Relaxed structures: TaNbSi4

Shear strain was applied to TaNbSi4 between [001] and [100]. The strain is the decrease of the right angle between them, in hundredths of a radian. Indices refer to the conventional cell of the ordered crystal (P2). On the hexagonal axes of the simpler crystal in which Nb and Ta aren't told apart, [001] is of the type <0001> and [100] is of the type <11-20>. Only the atoms relaxed in the strained cells.

TaNbSi4 (P2), relaxed in r2SCAN (VASP):
{"group": "P2", "cell": {"a": 4.789, "b": 8.291, "c": 6.565, "beta": 90.0}, "sites": [["Nb", "1c", 0.5, 0.0006, 0], ["Nb", "2e", 0.2493, 0.7497, 0.6669], ["Si", "1a", 0, 0.1578, 0], ["Si", "1a", 0, 0.8415, 0], ["Si", "1c", 0.5, 0.3417, 0], ["Si", "1c", 0.5, 0.6588, 0], ["Si", "2e", 0.2375, 0.0786, 0.6668], ["Si", "2e", 0.2379, 0.9209, 0.3332], ["Si", "2e", 0.2626, 0.5797, 0.3331], ["Si", "2e", 0.2633, 0.4209, 0.6669], ["Ta", "1a", 0, 0.4993, 0], ["Ta", "2e", 0.2491, 0.2504, 0.3336]]}

TaNbSi4 (P2), +1.12% shear strain between [001] and [100], relaxed in r2SCAN (VASP):
{"group": "P2", "cell": {"a": 4.789, "b": 8.291, "c": 6.566, "beta": 90.64}, "sites": [["Nb", "1c", 0.5, 0.0001, 0], ["Nb", "2e", 0.2484, 0.7501, 0.6669], ["Si", "1a", 0, 0.157, 0], ["Si", "1a", 0, 0.8407, 0], ["Si", "1c", 0.5, 0.3409, 0], ["Si", "1c", 0.5, 0.6581, 0], ["Si", "2e", 0.2364, 0.079, 0.6666], ["Si", "2e", 0.239, 0.9212, 0.3331], ["Si", "2e", 0.2622, 0.4212, 0.667], ["Si", "2e", 0.2637, 0.58, 0.3332], ["Ta", "1a", 0, 0.4987, 0], ["Ta", "2e", 0.2501, 0.2507, 0.3336]]}

TaNbSi4 (P2), +1.12% shear strain between [001] and [100], relaxed in PBEsol (VASP):
{"group": "P2", "cell": {"a": 4.768, "b": 8.254, "c": 6.562, "beta": 90.64}, "sites": [["Nb", "1c", 0.5, 0, 0], ["Nb", "2e", 0.2484, 0.7501, 0.667], ["Si", "1a", 0, 0.1579, 0], ["Si", "1a", 0, 0.8396, 0], ["Si", "1c", 0.5, 0.3398, 0], ["Si", "1c", 0.5, 0.6592, 0], ["Si", "2e", 0.238, 0.0793, 0.6667], ["Si", "2e", 0.2407, 0.9205, 0.3331], ["Si", "2e", 0.2606, 0.4209, 0.667], ["Si", "2e", 0.2622, 0.5809, 0.3334], ["Ta", "1a", 0, 0.4987, 0], ["Ta", "2e", 0.2501, 0.2507, 0.3336]]}

TaNbSi4 (P2), +2.25% shear strain between [001] and [100], relaxed in r2SCAN (VASP):
{"group": "P2", "cell": {"a": 4.789, "b": 8.291, "c": 6.567, "beta": 91.29}, "sites": [["Nb", "1c", 0.5, 0.9996, 0], ["Nb", "2e", 0.2476, 0.7504, 0.6669], ["Si", "1a", 0, 0.1563, 0], ["Si", "1a", 0, 0.84, 0], ["Si", "1c", 0.5, 0.3402, 0], ["Si", "1c", 0.5, 0.6573, 0], ["Si", "2e", 0.2354, 0.0793, 0.6663], ["Si", "2e", 0.2401, 0.9215, 0.3329], ["Si", "2e", 0.261, 0.4215, 0.6672], ["Si", "2e", 0.2647, 0.5804, 0.3334], ["Ta", "1a", 0, 0.4982, 0], ["Ta", "2e", 0.2511, 0.2511, 0.3336]]}

TaNbSi4 (P2), +2.25% shear strain between [001] and [100], relaxed in PBEsol (VASP):
{"group": "P2", "cell": {"a": 4.768, "b": 8.254, "c": 6.562, "beta": 91.29}, "sites": [["Nb", "1c", 0.5, 0.9994, 0], ["Nb", "2e", 0.2475, 0.7505, 0.667], ["Si", "1a", 0, 0.157, 0], ["Si", "1a", 0, 0.8388, 0], ["Si", "1c", 0.5, 0.339, 0], ["Si", "1c", 0.5, 0.6584, 0], ["Si", "2e", 0.2368, 0.0797, 0.6665], ["Si", "2e", 0.242, 0.9209, 0.333], ["Si", "2e", 0.2594, 0.4212, 0.6671], ["Si", "2e", 0.2633, 0.5812, 0.3336], ["Ta", "1a", 0, 0.4981, 0], ["Ta", "2e", 0.2511, 0.2511, 0.3336]]}

TaNbSi4 (P2), +3.38% shear strain between [001] and [100], relaxed in r2SCAN (VASP):
{"group": "P2", "cell": {"a": 4.789, "b": 8.291, "c": 6.567, "beta": 91.94}, "sites": [["Nb", "1c", 0.5, 0.9991, 0], ["Nb", "2e", 0.2467, 0.7508, 0.667], ["Si", "1a", 0, 0.1555, 0], ["Si", "1a", 0, 0.8392, 0], ["Si", "1c", 0.5, 0.3395, 0], ["Si", "1c", 0.5, 0.6565, 0], ["Si", "2e", 0.2344, 0.0797, 0.6661], ["Si", "2e", 0.2413, 0.9218, 0.3328], ["Si", "2e", 0.2599, 0.4218, 0.6673], ["Si", "2e", 0.2657, 0.5807, 0.3337], ["Ta", "1a", 0, 0.4976, 0], ["Ta", "2e", 0.2521, 0.2515, 0.3335]]}

TaNbSi4 (P2), +3.38% shear strain between [001] and [100], relaxed in PBEsol (VASP):
{"group": "P2", "cell": {"a": 4.768, "b": 8.254, "c": 6.563, "beta": 91.94}, "sites": [["Nb", "1c", 0.5, 0.9989, 0], ["Nb", "2e", 0.2465, 0.7508, 0.6671], ["Si", "1a", 0, 0.1562, 0], ["Si", "1a", 0, 0.838, 0], ["Si", "1c", 0.5, 0.3382, 0], ["Si", "1c", 0.5, 0.6576, 0], ["Si", "2e", 0.2357, 0.0801, 0.6663], ["Si", "2e", 0.2432, 0.9212, 0.3328], ["Si", "2e", 0.2581, 0.4216, 0.6672], ["Si", "2e", 0.2645, 0.5816, 0.3338], ["Ta", "1a", 0, 0.4975, 0], ["Ta", "2e", 0.2521, 0.2515, 0.3335]]}
